Relaxed structures: CdSnO2

In CdSnO2, a fraction x of the Cd atoms was replaced by Zn. Every composition used one cell of 12 atoms with 3 of these sites, and the atoms and the lattice relaxed.

CdSnO2 (Cm), relaxed in PBEsol (VASP):
{"group": "Cm", "cell": {"a": 14.684, "b": 5.536, "c": 5.509, "beta": 100.17}, "sites": [["Cd", "2a", 0.0344, 0, 0.8386], ["Cd", "2a", 0.3002, 0.5, 0.8241], ["Cd", "2a", 0.3723, 0, 0.5212], ["O", "4b", 0.0853, 0.2591, 0.1758], ["O", "4b", 0.2431, 0.2492, 0.4873], ["O", "4b", 0.4193, 0.2427, 0.8473], ["Sn", "2a", 0.1337, 0, 0.465], ["Sn", "2a", 0.2015, 0.5, 0.2043], ["Sn", "2a", 0.4624, 0, 0.126]]}

ZnSnO2 (Cm), relaxed in PBEsol (VASP):
{"group": "Cm", "cell": {"a": 13.936, "b": 5.369, "c": 5.184, "beta": 98.25}, "sites": [["O", "4b", 0.0842, 0.2527, 0.1694], ["O", "4b", 0.2491, 0.2499, 0.4918], ["O", "4b", 0.418, 0.2476, 0.8339], ["Sn", "2a", 0.1314, 0, 0.4877], ["Sn", "2a", 0.2073, 0.5, 0.1802], ["Sn", "2a", 0.4575, 0, 0.1397], ["Zn", "2a", 0.0268, 0, 0.8683], ["Zn", "2a", 0.3075, 0.5, 0.7868], ["Zn", "2a", 0.3669, 0, 0.5468]]}
